Monoclinic HfMn5As4 from first principles

HfMn5As4 was derived from Mn3As2 (C2/m) by replacing 16.7% of the Mn by Hf in an ordered pattern.

PBEsol: plane-wave DFT, gave the structure

Computing times, on virtual CPUs of a shared Intel Xeon (Granite Rapids) server
Method | k-points | One run
PBEsol | 10×10×10 | 4.4 min on 16 CPUs
One run is the wall time to compute the 10-atom cell from scratch, at fixed geometry with those k-points, plus any analysis of its bands, orbitals and charges, which differs between methods.

The density of states is a broadened average over interpolated bands, and can be 20% or more from the value at the Fermi level itself. The formation energy's elemental references include antiferromagnetic fcc Mn. The spins were started parallel, and another order may lie lower.

Property | PBEsol
Formation energy (eV/atom) | −0.302
Spin moment per atom (μB) | 1.13
Volume per atom (Å³) | 14.48
Density of states within 0.4 eV of E_F (states/eV per atom) | 0.72

It has no band gap in PBEsol, and the states at the Fermi level are mainly Mn d. The machine-learned potential SevenNet-l3i5 has no result, as it relaxes the crystal to another structure.

Its PBEsol energy of mixing from Mn3As2 and Hf3As2 in the C2/m structure is −15 meV/atom.

Monoclinic, Cm (No. 8), with a = 12.728 Å, b = 3.488 Å, c = 8.780 Å, β = 132.0°
Hf 2a (0.6920, 0, 0.317)
Mn 2a (0.3069, 0, 0.683), 2a (0.6134, 0, 0.914), 2a (0.3971, 0, 0.077), 2a (0.4903, 0, 0.507), 2a (0.0006, 0, 0.999)
As 2a (0.9518, 0, 0.679), 2a (0.0451, 0, 0.346), 2a (0.7481, 0, 0.815), 2a (0.2547, 0, 0.162)